Relaxed structures: CaPdRuGe2

In CaPdRuGe2, every Ca atom was replaced by Mg, Ba or Eu. Each began in the structure of CaPdRuGe2, and the atoms and the lattice relaxed within its symmetry.

CaPdRuGe2 (I-4m2), relaxed in PBEsol (VASP):
{"group": "I-4m2", "cell": {"a": 4.128, "c": 10.466}, "sites": [["Ca", "2a", 0, 0, 0], ["Ge", "4e", 0, 0, 0.3763], ["Pd", "2c", 0, 0.5, 0.25], ["Ru", "2d", 0, 0.5, 0.75]]}

MgPdRuGe2 (I-4m2), unstable to distortion according to a learned potential, relaxed in r2SCAN (VASP):
{"group": "I-4m2", "cell": {"a": 4.113, "c": 10.16}, "sites": [["Ge", "4e", 0, 0, 0.3803], ["Mg", "2a", 0, 0, 0], ["Pd", "2c", 0, 0.5, 0.25], ["Ru", "2d", 0, 0.5, 0.75]]}

EuPdRuGe2 (I-4m2), spin-polarized, relaxed in r2SCAN (VASP):
{"group": "I-4m2", "cell": {"a": 4.18, "c": 10.655}, "sites": [["Eu", "2a", 0, 0, 0], ["Ge", "4e", 0, 0, 0.3737], ["Pd", "2c", 0, 0.5, 0.25], ["Ru", "2d", 0, 0.5, 0.75]]}

BaPdRuGe2 (I-4m2), held on the lattice of CaPdRuGe2, relaxed in PBEsol (VASP):
{"group": "I-4m2", "cell": {"a": 4.128, "c": 10.466}, "sites": [["Ba", "2a", 0, 0, 0], ["Ge", "4e", 0, 0, 0.3714], ["Pd", "2c", 0, 0.5, 0.25], ["Ru", "2d", 0, 0.5, 0.75]]}

BaPdRuGe2 (I-4m2), held on the lattice of CaPdRuGe2, relaxed in r2SCAN (VASP):
{"group": "I-4m2", "cell": {"a": 4.158, "c": 10.527}, "sites": [["Ba", "2a", 0, 0, 0], ["Ge", "4e", 0, 0, 0.3696], ["Pd", "2c", 0, 0.5, 0.25], ["Ru", "2d", 0, 0.5, 0.75]]}
